Trigonal Cr2HfVN4 from first principles

The starting structure is that of HfN (Fm-3m), with 1/2 of the Hf replaced by Cr and 1/4 of the Hf replaced by V in one ordered arrangement.

VASP relaxed the cell in PBEsol, with PBE PAW potentials (N, V_sv, Cr_pv, Hf_pv), a 520 eV cutoff, Gaussian smearing of 0.1 eV. A copy was also relaxed with the machine-learned potential SevenNet-l3i5.

Computing times, on virtual CPUs of a shared Intel Xeon server
Method | k-points | One run
PBEsol (VASP) | 13×13×13 | not given
r2SCAN-L (VASP) | 13×13×13 | not given
r2SCAN (VASP) | 13×13×13 | not given
SevenNet-l3i5 | n/a | under 1 s on 1 CPU
PBEsol+DMFT (w2dynamics) | 14×14×14 | 22 min on 8 CPUs
One run is the wall time to compute the 8-atom cell from scratch, at fixed geometry with those k-points, plus any analysis of its bands, orbitals and charges, which differs between methods. DMFT's k-points and times are for primitive cells, which can have fewer atoms, and one run covers its bands and all the iterations of its loop.

The density of states is a broadened average over interpolated bands, and can be 20% or more from the value at the Fermi level itself. The spins were started parallel, and another order may lie lower.

The crystal is trigonal (R3m). Its primitive cell in fractional coordinates:
a, b, c = 3.009, 3.009, 9.574 Å; α, β, γ = 99.04°, 90°, 120°
N 0.62 0.2401 0.8601
N 0.8719 0.7438 0.6157
N 0.1269 0.2538 0.3808
N 0.3803 0.7606 0.1408
V 0.2453 0.4906 0.7359
Cr 0.5024 0.0048 0.5071
Cr 0.7526 0.5052 0.2577
Hf 0.0006 0.0012 0.0018

Property | PBEsol | SevenNet-l3i5
Formation energy (eV/atom) | −1.014 | −0.928
Spin moment per atom (μB) | 0.55 | n/a
Volume per atom (Å³) | 9.23 | 9.42
Bulk modulus (GPa) | n/a | 313
Density of states at E_F (states/eV per atom) | 0.57 | n/a

It has no band gap in PBEsol, and the states at the Fermi level are mainly Cr d and V d. Dynamical mean-field theory (PBEsol+DMFT in w2dynamics; U = 5.7 eV and J = 0.7 eV on Cr d; U = 5.8 eV and J = 0.64 eV on V d; a static U of 6 eV on N p) describes the paramagnet at 600 K. Such results depend on U and J, and some true Mott insulators stay metals. The paramagnet is a bad metal, in which d electrons of Cr scatter too strongly to form quasiparticles, so it has no mass enhancement. It has unscreened d moments of up to 2.5 μB.

At 0 K, SevenNet-l3i5 finds it unstable, with imaginary vibration in a supercell of 32 atoms (down to 61i cm⁻¹).